Relaxed structures: Cd5S3Se2

One point defect at a time was put into Cd5S3Se2: Se-on-S antisite (site 1 of 2); Cd vacancy (site 1 of 3); Cd vacancy (site 3 of 3). The perfect cell has 30 atoms. Its lattice was held, and the atoms relaxed.

Cd5S3Se2 (C2), relaxed in r2SCAN:
{"group": "C2", "cell": {"a": 13.362, "b": 5.98, "c": 9.45, "beta": 134.97}, "sites": [["Cd", "2a", 0, 0.0195, 0], ["Cd", "4c", 0.0917, 0.4997, 0.79], ["Cd", "4c", 0.1965, 0.9907, 0.5915], ["S", "2b", 0, 0.7496, 0.5], ["S", "4c", 0.1029, 0.2499, 0.3046], ["Se", "4c", 0.2003, 0.7501, 0.1026]]}

Cd5S3Se2 (C2), relaxed in PBEsol:
{"group": "C2", "cell": {"a": 13.241, "b": 5.927, "c": 9.365, "beta": 134.96}, "sites": [["Cd", "2b", 0, 0.02, 0.5], ["Cd", "4c", 0.0916, 0.4996, 0.2897], ["Cd", "4c", 0.1965, 0.9905, 0.0915], ["S", "2a", 0, 0.7498, 0], ["S", "4c", 0.1029, 0.2499, 0.8047], ["Se", "4c", 0.2002, 0.75, 0.6025]]}

A neutral Se-on-S antisite (site 1 of 2) in Cd5S3Se2 (C2), 30-atom cell, relaxed in r2SCAN:
30
Lattice="-6.6849 0 -6.68 6.687 0 -6.6821 -0.001 -8.9694 6.6811" pbc="T T T"
Se -0.659 -1.496 -11.352
Cd -1.404 0.001 -9.31
Se 0.692 -4.496 -8.687
Cd 2.758 -0.013 -8.076
S -2.065 -1.495 -7.361
Cd -0.003 -8.85 -6.659
Cd -0.069 -2.917 -6.708
Se 2.038 -1.495 -6.018
Cd -2.729 -0.053 -5.376
Cd -2.745 -6.048 -5.348
Cd 4.026 -3.093 -5.329
Se -0.706 -4.495 -4.688
Cd 1.399 -5.967 -4.068
Cd -5.261 -2.994 -4.05
S -3.323 -1.497 -3.367
S -3.339 -7.464 -3.318
S 3.341 -4.5 -3.325
Cd 5.285 -5.981 -2.627
Cd -1.404 -2.994 -2.628
Se 0.684 -7.465 -2.014
Se 0.666 -1.493 -1.964
Cd -3.947 -6.022 -1.308
Cd 2.708 -3.048 -1.332
S 4.663 -7.463 -0.658
S -2.012 -4.497 -0.663
Cd 0.019 -5.878 -0.008
S -4.651 -7.471 0.662
S 2.038 -4.489 0.66
Se -0.704 -7.462 1.987
Cd 1.376 -8.923 2.699

A neutral Se-on-S antisite (site 1 of 2) in Cd5S3Se2 (C2), 30-atom cell, relaxed in PBEsol:
30
Lattice="-6.625 0 -6.6191 6.6281 0 -6.6222 -0.0015 -8.8904 6.6206" pbc="T T T"
Se -0.653 -1.483 -11.251
Cd -1.393 0 -9.226
Se 0.687 -4.456 -8.609
Cd 2.736 -0.013 -8.004
S -2.047 -1.482 -7.296
Cd -0.002 -8.77 -6.6
Cd -0.07 -2.889 -6.648
Se 2.021 -1.482 -5.963
Cd -2.72 -5.995 -5.3
Cd 3.99 -3.069 -5.282
Cd -2.705 -0.054 -5.328
Se -0.698 -4.456 -4.645
Cd 1.389 -5.916 -4.031
Cd -5.213 -2.966 -4.014
S -3.309 -7.396 -3.287
S 3.311 -4.46 -3.295
S -3.293 -1.483 -3.337
Cd 5.236 -5.929 -2.604
Cd -1.394 -2.968 -2.604
Se 0.677 -7.4 -1.995
Se 0.66 -1.481 -1.946
Cd -3.911 -5.97 -1.295
Cd 2.685 -3.023 -1.319
S 4.622 -7.397 -0.652
S -1.994 -4.457 -0.658
Cd 0.02 -5.823 -0.007
S -4.609 -7.405 0.656
S 2.021 -4.449 0.655
Se -0.697 -7.396 1.968
Cd 1.366 -8.842 2.676

A neutral Cd vacancy (site 1 of 3) in Cd5S3Se2 (C2), 30-atom cell, relaxed in r2SCAN:
29
Lattice="-6.6849 0 -6.68 6.687 0 -6.6821 -0.001 -8.9694 6.6811" pbc="T T T"
Se 0.625 -4.398 -8.751
Cd 2.861 -0.022 -8.013
S -2.092 -1.529 -7.336
Cd 0.001 -2.862 -6.681
S 2.094 -1.529 -6.026
Se 6.323 -1.53 -5.534
Cd -2.503 -6.094 -5.434
Cd 4.111 -3.082 -5.432
Cd -2.859 -0.022 -5.35
Se -0.623 -4.398 -4.612
Cd 1.501 -5.958 -4.167
Cd -5.239 -3.033 -4.193
S -3.342 -7.431 -3.34
S 3.344 -4.345 -3.341
S -3.342 -1.541 -3.34
Cd 5.186 -5.958 -2.515
Cd -1.446 -3.033 -2.487
Cd -1.501 -8.691 -2.248
Se 0.754 -7.478 -2.038
Cd 2.576 -3.082 -1.25
Cd -4.182 -6.094 -1.246
Se 0.364 -1.53 -1.148
S 4.781 -7.555 -0.663
S -2.116 -4.671 -0.673
Cd 0 -5.913 0
S -4.781 -7.555 0.663
S 2.116 -4.671 0.673
Se -0.754 -7.478 2.038
Cd 1.501 -8.691 2.248

A neutral Cd vacancy (site 1 of 3) in Cd5S3Se2 (C2), 30-atom cell, relaxed in PBEsol:
29
Lattice="-6.625 0 -6.6191 6.6281 0 -6.6222 -0.0015 -8.8904 6.6206" pbc="T T T"
Se 0.622 -4.365 -8.67
Cd 2.838 -0.027 -7.936
S -2.078 -1.523 -7.269
Cd 0.002 -2.836 -6.621
S 2.081 -1.523 -5.972
Se 6.268 -1.487 -5.474
Cd -2.489 -6.04 -5.395
Cd 4.093 -3.049 -5.37
Cd -2.835 -0.027 -5.305
Se -0.619 -4.365 -4.571
Cd -5.203 -3.001 -4.157
Cd 1.491 -5.912 -4.142
S -3.312 -7.351 -3.31
S 3.314 -4.319 -3.311
S -3.312 -1.529 -3.31
Cd 5.137 -5.912 -2.481
Cd -1.422 -3.001 -2.462
Cd -1.494 -8.608 -2.216
Se 0.756 -7.411 -2.023
Cd 2.535 -3.049 -1.252
Cd -4.136 -6.04 -1.224
Se 0.36 -1.487 -1.148
S -2.093 -4.624 -0.661
S 4.768 -7.517 -0.645
Cd 0 -5.866 0
S -4.768 -7.517 0.645
S 2.093 -4.624 0.661
Se -0.756 -7.411 2.023
Cd 1.494 -8.608 2.216

A neutral Cd vacancy (site 3 of 3) in Cd5S3Se2 (C2), 30-atom cell, spin-polarized, relaxed in r2SCAN:
29
Lattice="-6.6849 0 -6.68 6.687 0 -6.6821 -0.001 -8.9694 6.6811" pbc="T T T"
Se -0.681 -1.503 -11.389
Cd -1.355 -0.015 -9.298
Se 0.676 -4.488 -8.68
S -2.025 -1.516 -7.335
Cd -0.071 -8.803 -6.703
Cd 0.053 -2.86 -6.66
S 2.031 -1.451 -6.072
Cd -2.716 -6.068 -5.387
Cd 3.9 -2.988 -5.396
Cd -2.747 -0.101 -5.315
Se -0.677 -4.491 -4.65
Cd 1.431 -0.032 -4.094
Cd 1.435 -6.013 -4.027
Cd -5.233 -2.952 -4.045
S 3.357 -4.475 -3.364
S -3.315 -7.486 -3.325
S -3.391 -1.438 -3.294
Cd 5.258 -6.022 -2.591
Cd -1.486 -2.912 -2.628
Se 0.762 -7.524 -1.971
Se 0.681 -1.489 -1.989
Cd -3.953 -6.026 -1.323
Cd 2.727 -3.056 -1.331
S 4.582 -7.484 -0.675
S -2.016 -4.486 -0.667
Cd 0.017 -5.895 -0.017
S -4.657 -7.485 0.652
S 2.04 -4.492 0.67
Se -0.684 -7.481 1.995

A neutral Cd vacancy (site 3 of 3) in Cd5S3Se2 (C2), 30-atom cell, spin-polarized, relaxed in PBEsol (doubtful):
29
Lattice="-6.625 0 -6.6191 6.6281 0 -6.6222 -0.0015 -8.8904 6.6206" pbc="T T T"
Se -0.686 -1.48 -11.273
Se 0.663 -4.436 -8.606
S -2.002 -1.484 -7.278
Cd -0.073 -8.712 -6.634
Cd 0.058 -2.815 -6.587
S 2.035 -1.417 -6.05
Cd -2.689 -6.01 -5.353
Cd 3.853 -2.969 -5.342
Cd -2.726 -0.103 -5.262
Se -0.671 -4.448 -4.614
Cd 1.421 -0.042 -4.071
Cd -5.184 -2.924 -4.026
Cd 1.378 -5.993 -3.928
S -3.292 -7.413 -3.302
S 3.311 -4.445 -3.331
S -3.374 -1.416 -3.25
Cd -1.305 -8.835 -2.578
Cd 5.204 -5.97 -2.555
Cd -1.481 -2.891 -2.614
Se 0.665 -1.469 -1.97
Se 0.87 -7.554 -1.903
Cd -3.928 -5.972 -1.31
Cd 2.709 -3.018 -1.323
S 4.518 -7.442 -0.679
S -2 -4.448 -0.661
Cd 0.02 -5.88 -0.087
S 2.007 -4.455 0.647
S -4.621 -7.409 0.663
Se -0.677 -7.405 1.971
